Crystal record: Na2YScS4 (P-3m1)

Na2YScS4 was built from Cs2YScS4 (P-3m1) by replacing Cs by Na.

We optimised the atoms and lattice with plane-wave r2SCAN in VASP, keeping the symmetry. We then ran G0W0@r2SCAN (VASP) on the result.

Computing times, on virtual CPUs of a shared Intel Xeon server
Method | k-points | One run
r2SCAN (VASP) | 8×8×2 | not given
TPSS (Quantum ESPRESSO) | 8×8×2 | 5.7 min on 2 CPUs
MS-PBEl (VASP) | 8×8×2 | not given
HSE06 (Quantum ESPRESSO) | 5×5×1 | 6.9 min on 4 CPUs
HSE03 (VASP) | 5×5×1 | not given
G0W0@r2SCAN (VASP) | 5×5×1 | not given
evGW@r2SCAN (VASP) | 4×4×1 | not given
G0W0+BSE (VASP) | 9×9×2 | not given
One run is the wall time to compute the 8-atom cell from scratch, at fixed geometry with those k-points, plus any analysis of its bands, orbitals and charges, which differs between methods. The time of a method with +BSE in its name includes its semilocal bands and screening, but not the run whose gap it borrows.

The G0W0@r2SCAN k-mesh misses a band edge, which was reached by a step of 0.09 eV along the r2SCAN bands. The formation energy's elemental references include the S8 molecule. For the thermal conductivity, force constants were fitted to randomly displaced supercells, with k-meshes of their own, for the phonons' Boltzmann equation with three-phonon, four-phonon and isotope scattering. The crystal is perfect, ordered and at its 0 K volume, and conduction and scattering by electrons are left out. With r2SCAN or PBEsol, half of about 90 measured crystals came within a fifth and nine in ten within a factor of 2, not counting the softest and most anharmonic, for which no value is given. Heat that tunnels between modes is added, by Wigner's formula. Where no program gave Born charges under r2SCAN, PBEsol's were used, which in eleven tests changed a value by up to 4%. A random alloy can conduct several times less than an ordered one, and tens of times less if its masses differ widely. A learned potential lacks long-range dipole forces, and is typically 10 to 25% from DFT.

The crystal is trigonal (P-3m1). Its primitive cell in POSCAR format:
Na2YScS4
1.0
3.8558 0 0
-1.9279 3.3392 0
0 0 13.4396
S Sc Y Na
4 1 1 2
Direct
0.3333 0.6667 0.604
0.6667 0.3333 0.396
0.3333 0.6667 0.884
0.6667 0.3333 0.116
0 0 0.5
0 0 0
0.3333 0.6667 0.2551
0.6667 0.3333 0.7449

At 0 K, PBEsol in the program Quantum ESPRESSO finds no imaginary vibration at the zone centre.

Property | r2SCAN | G0W0@r2SCAN
Band gap (eV) | 2.29 | 3.67
Formation energy (eV/atom) | −2.063 | n/a
Volume per atom (Å³) | 21.63 | n/a
Mean lattice thermal conductivity at 300 K (W/(m K)) | 4.40 | n/a

In r2SCAN the gap is indirect; the valence edge is mainly S p; the conduction edge is mainly Sc d and Y d. evGW@r2SCAN tends to overestimate gaps. The self-consistent evGW@r2SCAN in the program VASP gives a band gap of 4.24 eV. Excitons were added by the Bethe-Salpeter equation (G0W0+BSE, in VASP), on r2SCAN bands moved rigidly to the gap of G0W0@r2SCAN. In tests, such excitons' binding energies lay 10 to 90% above those of published calculations. The ions are held still. In a polar crystal their screening weakens the real binding, at times severalfold if it is well under 1 eV. The equation's k-mesh and limited bands can put its refractive index 5% off, or 10% near the absorption edge. Too narrow a borrowed gap puts the excitons too low by as much, and an index too high. In G0W0+BSE, the lowest direct exciton's binding energy is 0.52 eV, the lowest bright exciton's energy is 3.63 eV and the mean refractive index at 589 nm is 2.39. The binding energy counts from the smallest direct gap, and that exciton is bright.